Trigonal LaAsIn2O6 from first principles

This crystal was modelled from YBiIn2O6 (P-3m1; itself made from YScO3 by substitution) by replacing Y by La, then replacing Bi by As.

We optimised the atoms and lattice with plane-wave PBEsol in VASP, keeping the symmetry. We then ran SCAN (VASP) on the result. For comparison we relaxed it with the machine-learned potential MACE-MPA-0+D3(BJ).

Computing times, on virtual CPUs of a shared server
Method | k-points | One run
PBEsol (VASP) | 7×7×2 | 1.8 min on 1 CPU
SCAN (VASP) | 7×7×2 | 5.5 min on 1 CPU
MACE-MPA-0+D3(BJ) | n/a | under 1 s on 1 CPU
One run is the wall time to compute the 10-atom cell from scratch, at fixed geometry with those k-points, plus any analysis of its bands, orbitals and charges, which differs between methods.

A machine-learned potential finds that this structure, once disturbed, distorts and gains at least 150 meV per atom.

The crystal is trigonal (P-3m1). Its primitive cell in extended XYZ format, in Å:
10
Lattice="-1.8369 3.1816 0 -1.8369 -3.1816 0 0 0 12.3009" pbc="T T T"
O -1.837 1.061 7.235
O -1.837 1.061 11.463
O 0 0 9.336
O 0 0 2.965
O -1.837 -1.061 5.066
O -1.837 -1.061 0.838
La 0 0 6.15
In -1.837 1.061 9.35
In -1.837 -1.061 2.951
As 0 0 0

Property | Method and value
Band gap (eV) | PBEsol gives 1.18, SCAN gives 1.32
Formation energy (eV/atom) | PBEsol gives −1.826, MACE-MPA-0+D3(BJ) gives −1.946
Volume per atom (Å³) | PBEsol gives 14.38, MACE-MPA-0+D3(BJ) gives 14.72
Bulk modulus (GPa) | MACE-MPA-0+D3(BJ) gives 119
Harmonic-mean electron mass (m_e) | PBEsol gives 1.099
Harmonic-mean hole mass (m_e) | PBEsol gives 2.19

In PBEsol the gap is indirect; the valence edge is mainly O p and As s; the conduction edge is mainly As p and O p.

At 0 K, MACE-MPA-0+D3(BJ) finds it unstable, with imaginary vibration at the zone centre (down to 277i cm⁻¹).